Relaxed structures: Co2CrSi

One point defect at a time was put into Co2CrSi: Cr vacancy; Co vacancy; Cr-on-Co antisite. The perfect cell has 32 atoms. Its lattice was held, and the atoms relaxed.

A neutral Co vacancy in Co2CrSi (Fm-3m), 32-atom cell, spin-polarized, relaxed in LDA (GPAW):
{"group": "F-43m", "cell": {"a": 11.051}, "sites": [["Co", "4a", 0, 0, 0], ["Co", "4b", 0, 0, 0.5], ["Co", "4c", 0.25, 0.25, 0.25], ["Co", "24f", 0, 0, 0.251], ["Co", "24g", 0.0035, 0.25, 0.25], ["Cr", "16e", 0.1246, 0.1246, 0.1246], ["Cr", "16e", 0.1336, 0.1336, 0.6336], ["Si", "16e", 0.1235, 0.1235, 0.3765], ["Si", "16e", 0.1271, 0.1271, 0.8729]]}

A neutral Cr-on-Co antisite in Co2CrSi (Fm-3m), 32-atom cell, spin-polarized, relaxed in LDA (GPAW) (doubtful):
{"group": "F-43m", "cell": {"a": 11.051}, "sites": [["Co", "4a", 0, 0, 0], ["Co", "4b", 0, 0, 0.5], ["Co", "4c", 0.25, 0.25, 0.25], ["Co", "24f", 0, 0, 0.2508], ["Co", "24g", 0.0018, 0.25, 0.25], ["Cr", "4d", 0.25, 0.25, 0.75], ["Cr", "16e", 0.1253, 0.1253, 0.1253], ["Cr", "16e", 0.128, 0.128, 0.628], ["Si", "16e", 0.123, 0.123, 0.877], ["Si", "16e", 0.1244, 0.1244, 0.3756]]}
